Tetragonal Fe5Co4Pt from first principles

The starting structure is that of CoFe (Pm-3m), with 1/5 of the Co replaced by Pt in one ordered arrangement.

How was it computed?
Structure relaxed by PBEsol in the program VASP. Also run on that structure: LAK (VASP) and PBE (Quantum ESPRESSO). Relaxed separately: the machine-learned potential PET-OMat-S.

Computing times, on virtual CPUs of a shared server
Method | k-points | One run
PBEsol (VASP) | 12×12×2 | not given
PBE (Quantum ESPRESSO) | 12×12×2 | 5.3 min on 16 CPUs
LAK (VASP) | 12×12×2 | not given
PET-OMat-S | n/a | under 1 s on 1 CPU
One run is the wall time to compute the 10-atom cell from scratch, at fixed geometry with those k-points, plus any analysis of its bands, orbitals and charges, which differs between methods.

The density of states is a broadened average over interpolated bands, and can be 20% or more from the value at the Fermi level itself. The spins were started parallel, and another order may lie lower.

Where are the atoms?
The crystal is tetragonal (P4/mmm). Its primitive cell in fractional coordinates:
a, b, c = 2.752, 2.752, 15.109 Å; α, β, γ = 90°, 90°, 90°
Fe 0 0 0.8806
Fe 0 0 0.1194
Fe 0 0 0.3106
Fe 0 0 0.5
Fe 0 0 0.6894
Co 0.5 0.5 0.2181
Co 0.5 0.5 0.4055
Co 0.5 0.5 0.5945
Co 0.5 0.5 0.7819
Pt 0.5 0.5 0

What is known of its stability?
At 0 K, PET-OMat-S finds no imaginary vibration in a supercell of 40 atoms.

What does the calculation predict?
Property | Method and value
Formation energy (eV/atom) | PBEsol gives −0.043, PET-OMat-S gives −0.074
Bulk modulus (GPa) | PET-OMat-S gives 181
Density of states within 0.4 eV of E_F (states/eV per atom) | PBEsol gives 0.82, LAK gives 0.42, PBE gives 0.74